Relaxed structures: W2SSe3

Biaxial strain was applied to W2SSe3 in the (0001) plane. Positive strain is tensile. The atoms and the rest of the lattice relaxed, so that the only stress is the imposed one.

W2SSe3 (P3m1), -0.75% biaxial strain in the (0001) plane, relaxed in PBE+D3(BJ) (VASP):
{"group": "P3m1", "cell": {"a": 3.223, "c": 12.659}, "sites": [["S", "1b", "1/3", "2/3", 0.8787], ["Se", "1b", "1/3", "2/3", 0.6214], ["Se", "1c", "2/3", "1/3", 0.1126], ["Se", "1c", "2/3", "1/3", 0.3825], ["W", "1b", "1/3", "2/3", 0.2476], ["W", "1c", "2/3", "1/3", 0.7572]]}

W2SSe3 (P3m1), +0.75% biaxial strain in the (0001) plane, relaxed in PBE+D3(BJ) (VASP):
{"group": "P3m1", "cell": {"a": 3.272, "c": 12.588}, "sites": [["S", "1b", "1/3", "2/3", 0.878], ["Se", "1b", "1/3", "2/3", 0.6221], ["Se", "1c", "2/3", "1/3", 0.1133], ["Se", "1c", "2/3", "1/3", 0.3818], ["W", "1b", "1/3", "2/3", 0.2476], ["W", "1c", "2/3", "1/3", 0.7572]]}

W2SSe3 (P3m1), +1.5% biaxial strain in the (0001) plane, relaxed in PBE+D3(BJ) (VASP):
{"group": "P3m1", "cell": {"a": 3.296, "c": 12.555}, "sites": [["S", "1b", "1/3", "2/3", 0.8776], ["Se", "1b", "1/3", "2/3", 0.6224], ["Se", "1c", "2/3", "1/3", 0.1137], ["Se", "1c", "2/3", "1/3", 0.3814], ["W", "1b", "1/3", "2/3", 0.2477], ["W", "1c", "2/3", "1/3", 0.7572]]}

W2SSe3 (P3m1), +1.5% biaxial strain in the (0001) plane, other dimensions held, relaxed in PBE+D3(BJ) (VASP):
{"group": "P3m1", "cell": {"a": 3.296, "c": 12.623}, "sites": [["S", "1b", "1/3", "2/3", 0.877], ["Se", "1b", "1/3", "2/3", 0.623], ["Se", "1c", "2/3", "1/3", 0.1144], ["Se", "1c", "2/3", "1/3", 0.3808], ["W", "1b", "1/3", "2/3", 0.2477], ["W", "1c", "2/3", "1/3", 0.7571]]}
